Tetragonal Sc2ZrTiCo4 from first principles

Sc2ZrTiCo4 was modelled from ScTiCo2 (Fm-3m) by replacing 50% of the Ti by Zr in an ordered pattern.

We optimised the atoms and lattice with plane-wave r2SCAN in our DFT code, keeping the symmetry. For comparison we relaxed it with PBEsol (our DFT code) and the machine-learned potential MACE-MPA-0.

Computing times, on virtual CPUs of a shared AMD EPYC server
Method | k-points | One run
r2SCAN (our DFT code) | 8×8×6 | 1.9 min on 1 CPU
r2SCAN (VASP) | 8×8×6 | not given
PBEsol (our DFT code) | 8×8×6 | 76 s on 1 CPU
r2SCAN+rVV10 (our DFT code) | 8×8×6 | 55 s on 1 CPU
MACE-MPA-0 | n/a | under 1 s on 1 CPU
PBEsol+DMFT (w2dynamics) | 8×8×6 | not given
One run is the wall time to compute the 8-atom cell from scratch, at fixed geometry with those k-points, plus any analysis of its bands, orbitals and charges, which differs between methods. DMFT's k-points and times are for primitive cells, which can have fewer atoms, and one run covers its bands and all the iterations of its loop.

r2SCAN tends to overstate a metal's moments. The density of states is a broadened average over interpolated bands, and can be 20% or more from the value at the Fermi level itself. The spins were started parallel, and another order may lie lower. The k-mesh alone can make changes of about 3% in the density of states, so its trend here is hardly resolved.

The crystal is tetragonal (P4/mmm). Its primitive cell in extended XYZ format, in Å:
8
Lattice="0 0 4.4055 -4.4055 0 0 0 -6.253 0" pbc="T T T"
Sc 0 0 0
Sc -2.203 -3.127 2.203
Zr 0 -3.127 0
Ti -2.203 0 2.203
Co -2.203 -1.502 0
Co 0 -4.751 2.203
Co -2.203 -4.751 0
Co 0 -1.502 2.203

Formation energy (eV/atom): PBEsol gives −0.353, MACE-MPA-0 gives −0.344
Spin moment per atom (μB): PBEsol gives 0.25
Volume per atom (Å³): PBEsol gives 14.37, MACE-MPA-0 gives 14.92
Bulk modulus (GPa): PBEsol gives 141, MACE-MPA-0 gives 137
Density of states at E_F (states/eV per atom): PBEsol gives 0.66
Shear modulus (GPa): PBEsol gives 60, MACE-MPA-0 gives 51

Local-orbital LDA in the program GPAW disagrees on the density of states at E_F, giving 0.86 states/eV per atom. The hybrid HSE06 in our DFT code has no result, as its electronic state failed the program's own checks. The hybrid HSE03 in our DFT code has no result, as its electronic state failed the program's own checks. Dynamical mean-field theory (PBEsol+DMFT in w2dynamics; U = 7.3 eV and J = 0.88 eV on Co d; U = 3.7 eV and J = 0.57 eV on Ti d) describes the paramagnet at 600 K. Such results depend on U and J. The paramagnet is a Fermi liquid. It has a mass enhancement of 1.7 and no large unscreened d moment.

At 0 K, PBEsol finds no imaginary vibration at the zone centre.